Relaxed structures: MgH6Cu3O6Cl2

One point defect at a time was put into MgH6Cu3O6Cl2: O vacancy; Mg-on-Cu antisite; Li interstitial. The perfect cell has 36 atoms. Its lattice was held, and the atoms relaxed.

A neutral O vacancy in MgH6Cu3O6Cl2 (P-3m1), 36-atom cell, spin-polarized, relaxed in r2SCAN:
35
Lattice="6.2296 0 0 -3.1148 5.395 0 0 0 11.5516" pbc="T T T"
Cu 1.632 2.654 0.167
H -1.04 4.197 0.597
O -0.02 1.923 0.961
O 1.439 4.45 0.961
H -0.073 2.205 1.896
H 1.169 4.356 1.896
Cl 3.106 1.804 2.14
Cl 0.029 3.58 3.657
H 1.871 1.056 3.949
H 3.136 3.246 3.949
H 4.359 1.08 3.954
O 1.651 0.939 4.889
O 4.587 0.948 4.89
O 3.127 3.496 4.889
Cu -1.551 2.697 5.788
Cu 1.551 2.701 5.764
Mg -3.108 5.391 5.788
Cu 0.004 5.39 5.788
O 0.002 1.893 6.683
O -1.466 4.443 6.697
O 1.477 4.447 6.683
H 0.019 2.152 7.62
H -1.234 4.309 7.631
H 1.261 4.302 7.62
Cl 3.073 1.822 8.013
Cl 0.071 3.556 9.406
H 4.281 1.125 9.72
H 1.834 1.002 9.861
H 3.164 3.306 9.861
O 4.514 0.991 10.655
O 1.604 0.876 10.801
O 3.158 3.568 10.801
Mg 6.054 0.101 11.496
Cu -1.458 2.795 11.547
Cu -0.035 5.26 11.547

A neutral O vacancy in MgH6Cu3O6Cl2 (P-3m1), 36-atom cell, spin-polarized, relaxed in PBEsol:
35
Lattice="6.2011 0 0 -3.1005 5.3703 0 0 0 11.3977" pbc="T T T"
Cu 1.635 2.636 0.18
H -1.027 4.173 0.606
O -0.022 1.919 0.963
O 1.427 4.43 0.963
H -0.068 2.241 1.907
H 1.126 4.309 1.907
Cl 3.092 1.795 2.175
Cl 0.045 3.554 3.557
H 1.899 1.077 3.861
H 4.299 1.098 3.867
H 3.117 3.187 3.861
O 1.645 0.936 4.809
O 4.561 0.947 4.81
O 3.112 3.478 4.809
Cu -1.544 2.688 5.707
Cu 1.537 2.693 5.679
Mg -3.096 5.368 5.709
Cu 0.001 5.363 5.707
O -0.003 1.889 6.606
O -1.459 4.423 6.621
O 1.463 4.428 6.606
H 0.019 2.188 7.551
H -1.191 4.268 7.562
H 1.215 4.26 7.551
Cl 3.023 1.835 7.997
Cl 0.047 3.553 9.224
H 4.24 1.132 9.551
H 1.875 1.037 9.704
H 3.14 3.228 9.704
O 4.508 0.977 10.492
O 1.616 0.873 10.652
O 3.153 3.534 10.652
Mg 6.044 0.091 11.339
Cu -1.442 2.769 11.383
Cu -0.019 5.234 11.383

A neutral Mg-on-Cu antisite in MgH6Cu3O6Cl2 (P-3m1), 36-atom cell, spin-polarized, relaxed in r2SCAN:
{"group": "C2/m", "cell": {"a": 10.79, "b": 6.23, "c": 11.552, "beta": 90.0}, "sites": [["Cl", "4i", 0.1517, 0.5, 0.1796], ["Cl", "4i", 0.1694, 0.5, 0.6826], ["Cu", "2d", 0, 0.5, 0.5], ["Cu", "4e", 0.25, 0.25, 0], ["Cu", "4f", 0.25, 0.25, 0.5], ["H", "4i", 0.1986, 0, 0.66], ["H", "4i", 0.2019, 0, 0.1605], ["H", "8j", 0.0983, 0.2977, 0.3405], ["H", "8j", 0.1039, 0.2854, 0.8393], ["Mg", "2a", 0, 0, 0], ["Mg", "2b", 0, 0.5, 0], ["Mg", "2c", 0, 0, 0.5], ["O", "4i", 0.1758, 0, 0.5788], ["O", "4i", 0.1765, 0, 0.0798], ["O", "8j", 0.0876, 0.2634, 0.422], ["O", "8j", 0.0905, 0.2562, 0.9207]]}

A neutral Mg-on-Cu antisite in MgH6Cu3O6Cl2 (P-3m1), 36-atom cell, spin-polarized, relaxed in PBEsol:
{"group": "C2/m", "cell": {"a": 10.741, "b": 6.201, "c": 11.398, "beta": 90.0}, "sites": [["Cl", "4i", 0.152, 0.5, 0.1857], ["Cl", "4i", 0.1699, 0.5, 0.6877], ["Cu", "2d", 0, 0.5, 0.5], ["Cu", "4e", 0.25, 0.25, 0], ["Cu", "4f", 0.25, 0.25, 0.5], ["H", "4i", 0.2029, 0, 0.6629], ["H", "4i", 0.2063, 0, 0.1634], ["H", "8j", 0.1, 0.3039, 0.3376], ["H", "8j", 0.1059, 0.2908, 0.836], ["Mg", "2a", 0, 0, 0], ["Mg", "2b", 0, 0.5, 0], ["Mg", "2c", 0, 0, 0.5], ["O", "4i", 0.1762, 0, 0.5802], ["O", "4i", 0.177, 0, 0.0809], ["O", "8j", 0.0878, 0.2638, 0.4209], ["O", "8j", 0.0906, 0.2562, 0.9191]]}

A neutral Li interstitial in MgH6Cu3O6Cl2 (P-3m1), 36-atom cell, spin-polarized, relaxed in r2SCAN:
{"group": "C2", "cell": {"a": 10.79, "b": 6.23, "c": 11.552, "beta": 90.0}, "sites": [["Cl", "4c", 0.1728, 0.5029, 0.9373], ["Cl", "4c", 0.1802, 0.5425, 0.4341], ["Cu", "4c", 0.0091, 0.5067, 0.7464], ["Cu", "4c", 0.2437, 0.781, 0.2179], ["Cu", "4c", 0.2466, 0.27, 0.2484], ["H", "4c", 0.0688, 0.7046, 0.0837], ["H", "4c", 0.0944, 0.3197, 0.0916], ["H", "4c", 0.1118, 0.7187, 0.5893], ["H", "4c", 0.1435, 0.2458, 0.6168], ["H", "4c", 0.1922, 0.0009, 0.9122], ["H", "4c", 0.2009, 0.9954, 0.398], ["Li", "2b", 0, 0.358, 0.5], ["Mg", "4c", 0.0029, 0.01, 0.7502], ["O", "4c", 0.0597, 0.2594, 0.6463], ["O", "4c", 0.065, 0.7432, 0.1647], ["O", "4c", 0.0828, 0.2797, 0.1722], ["O", "4c", 0.0931, 0.7472, 0.6701], ["O", "4c", 0.1758, 0.0153, 0.8298], ["O", "4c", 0.1768, 0.0114, 0.3176]]}

A neutral Li interstitial in MgH6Cu3O6Cl2 (P-3m1), 36-atom cell, spin-polarized, relaxed in PBEsol:
{"group": "C2", "cell": {"a": 10.741, "b": 6.201, "c": 11.398, "beta": 90.0}, "sites": [["Cl", "4c", 0.1716, 0.5023, 0.9409], ["Cl", "4c", 0.1838, 0.5485, 0.4377], ["Cu", "4c", 0.0105, 0.505, 0.7472], ["Cu", "4c", 0.2458, 0.7833, 0.2184], ["Cu", "4c", 0.2463, 0.2717, 0.2478], ["H", "4c", 0.0744, 0.6984, 0.0813], ["H", "4c", 0.0964, 0.3239, 0.088], ["H", "4c", 0.1144, 0.7148, 0.5874], ["H", "4c", 0.1453, 0.2389, 0.6154], ["H", "4c", 0.1974, 0.0038, 0.916], ["H", "4c", 0.2056, 0.9976, 0.4004], ["Li", "2b", 0, 0.3642, 0.5], ["Mg", "4c", 0.0023, 0.0091, 0.7511], ["O", "4c", 0.0597, 0.2572, 0.6451], ["O", "4c", 0.0678, 0.741, 0.1642], ["O", "4c", 0.0829, 0.2791, 0.1702], ["O", "4c", 0.0933, 0.7472, 0.6701], ["O", "4c", 0.1762, 0.0177, 0.8318], ["O", "4c", 0.1781, 0.0114, 0.318]]}
